Relaxed structures: RhCoPt2

A uniaxial stress strained RhCoPt2 along [001]. Positive strain is tensile. Indices refer to the conventional cell of the ordered crystal (C2/m). On the hexagonal axes of the simpler crystal in which Co and Rh aren't told apart, [001] is of the type <10-10>. The atoms and the rest of the lattice relaxed, so that the only stress is the imposed one.

RhCoPt2 (C2/m), -2% uniaxial strain along [001], spin-polarized, relaxed in PBEsol:
{"group": "C2/m", "cell": {"a": 8.94, "b": 2.717, "c": 4.568, "beta": 100.59}, "sites": [["Co", "2b", 0, 0.5, 0], ["Pt", "4i", 0.2463, 0, 0.2463], ["Rh", "2c", 0, 0, 0.5]]}

RhCoPt2 (C2/m), -1% uniaxial strain along [001], spin-polarized, relaxed in PBEsol:
{"group": "C2/m", "cell": {"a": 8.92, "b": 2.705, "c": 4.614, "beta": 100.45}, "sites": [["Co", "2b", 0, 0.5, 0], ["Pt", "4i", 0.2464, 0, 0.2462], ["Rh", "2c", 0, 0, 0.5]]}

RhCoPt2 (C2/m), +1% uniaxial strain along [001], spin-polarized, relaxed in PBEsol:
{"group": "C2/m", "cell": {"a": 8.874, "b": 2.686, "c": 4.708, "beta": 100.26}, "sites": [["Co", "2b", 0, 0.5, 0], ["Pt", "4i", 0.2466, 0, 0.246], ["Rh", "2c", 0, 0, 0.5]]}

RhCoPt2 (C2/m), +2% uniaxial strain along [001], spin-polarized, relaxed in PBEsol:
{"group": "C2/m", "cell": {"a": 8.848, "b": 2.678, "c": 4.754, "beta": 100.19}, "sites": [["Co", "2b", 0, 0.5, 0], ["Pt", "4i", 0.2467, 0, 0.2458], ["Rh", "2c", 0, 0, 0.5]]}

RhCoPt2 (C2/m), +2% uniaxial strain along [001], other dimensions held, spin-polarized, relaxed in PBEsol:
{"group": "C2/m", "cell": {"a": 8.903, "b": 2.695, "c": 4.754, "beta": 100.54}, "sites": [["Co", "2b", 0, 0.5, 0], ["Pt", "4i", 0.2464, 0, 0.2459], ["Rh", "2c", 0, 0, 0.5]]}
